Computed properties of Ga5P2As2Sb (R3m)

Ga5P2As2Sb was modelled from In5P2As2Sb (R3m; itself made from InAs by substitution) by replacing In by Ga.

The geometry is from LDA (VASP, 450 eV cutoff) under symmetry constraints. Single-point runs followed with r2SCAN (VASP). Values from the machine-learned potential MACE-MPA-0+D3(BJ) follow a separate relaxation.

Computing times, on virtual CPUs of a shared server
Method | k-points | One run
LDA (VASP) | 7×7×7 | 5.2 min on 1 CPU
r2SCAN (VASP) | 7×7×7 | 5.3 min on 6 CPUs
MACE-MPA-0+D3(BJ) | n/a | under 1 s on 1 CPU
One run is the wall time to compute the 10-atom cell from scratch, at fixed geometry with those k-points, plus any analysis of its bands, orbitals and charges, which differs between methods.

The formation energy's elemental references include orthorhombic P.

{"space_group": "R3m (No. 160, hexagonal axes)", "abc_angstrom": [3.97, 3.97, 48.712], "angles": [90, 90, 120], "sites": [["P", "3a", 0, 0, 0.997], ["P", "3a", 0, 0, 0.2012], ["As", "3a", 0, 0, 0.5991], ["As", "3a", 0, 0, 0.8033], ["Ga", "3a", 0, 0, 0.6491], ["Ga", "3a", 0, 0, 0.2492], ["Ga", "3a", 0, 0, 0.8533], ["Ga", "3a", 0, 0, 0.4534], ["Ga", "3a", 0, 0, 0.0447], ["Sb", "3a", 0, 0, 0.3998]]}

Property | Method and value
Band gap (eV) | LDA gives 0.00, r2SCAN gives 0.20
Formation energy (eV/atom) | LDA gives −0.272, MACE-MPA-0+D3(BJ) gives −0.277
Volume per atom (Å³) | LDA gives 22.17, MACE-MPA-0+D3(BJ) gives 22.80
Bulk modulus (GPa) | MACE-MPA-0+D3(BJ) gives 72

It has no band gap in LDA. Local-orbital PBE+D3(BJ) in the program CP2K has no result, as it failed a test of convergence.

At 0 K, MACE-MPA-0+D3(BJ) finds no imaginary vibration in a supercell of 40 atoms.